Relaxed structures: HfNbTi2Si4

Biaxial strain was applied to HfNbTi2Si4 in the (100) plane. Positive strain is tensile. Indices refer to the conventional cell of the ordered crystal (Pmmm). The atoms and the rest of the lattice relaxed, so that the only stress is the imposed one.

HfNbTi2Si4 (Pmmm), unstable to distortion according to a learned potential, relaxed in PBEsol (GPAW):
{"group": "Pmmm", "cell": {"a": 3.623, "b": 4.456, "c": 7.572}, "sites": [["Hf", "1e", 0, 0.5, 0], ["Nb", "1b", 0.5, 0, 0], ["Si", "2q", 0, 0, 0.2584], ["Si", "2t", 0.5, 0.5, 0.2617], ["Ti", "1d", 0.5, 0, 0.5], ["Ti", "1g", 0, 0.5, 0.5]]}

HfNbTi2Si4 (Pmmm), -0.75% biaxial strain in the (100) plane, relaxed in PBEsol (GPAW):
{"group": "Pmmm", "cell": {"a": 3.649, "b": 4.422, "c": 7.515}, "sites": [["Hf", "1e", 0, 0.5, 0], ["Nb", "1b", 0.5, 0, 0], ["Si", "2q", 0, 0, 0.2587], ["Si", "2t", 0.5, 0.5, 0.2617], ["Ti", "1d", 0.5, 0, 0.5], ["Ti", "1g", 0, 0.5, 0.5]]}

HfNbTi2Si4 (Pmmm), +0.75% biaxial strain in the (100) plane, relaxed in PBEsol (GPAW):
{"group": "Pmmm", "cell": {"a": 3.598, "b": 4.489, "c": 7.628}, "sites": [["Hf", "1e", 0, 0.5, 0], ["Nb", "1b", 0.5, 0, 0], ["Si", "2q", 0, 0, 0.2579], ["Si", "2t", 0.5, 0.5, 0.2618], ["Ti", "1d", 0.5, 0, 0.5], ["Ti", "1g", 0, 0.5, 0.5]]}

HfNbTi2Si4 (Pmmm), +1.5% biaxial strain in the (100) plane, relaxed in PBEsol (GPAW):
{"group": "Pmmm", "cell": {"a": 3.573, "b": 4.523, "c": 7.685}, "sites": [["Hf", "1e", 0, 0.5, 0], ["Nb", "1b", 0.5, 0, 0], ["Si", "2q", 0, 0, 0.2575], ["Si", "2t", 0.5, 0.5, 0.2618], ["Ti", "1d", 0.5, 0, 0.5], ["Ti", "1g", 0, 0.5, 0.5]]}

HfNbTi2Si4 (Pmmm), +1.5% biaxial strain in the (100) plane, other dimensions held, relaxed in PBEsol (GPAW):
{"group": "Pmmm", "cell": {"a": 3.623, "b": 4.523, "c": 7.685}, "sites": [["Hf", "1e", 0, 0.5, 0], ["Nb", "1b", 0.5, 0, 0], ["Si", "2q", 0, 0, 0.2575], ["Si", "2t", 0.5, 0.5, 0.2615], ["Ti", "1d", 0.5, 0, 0.5], ["Ti", "1g", 0, 0.5, 0.5]]}
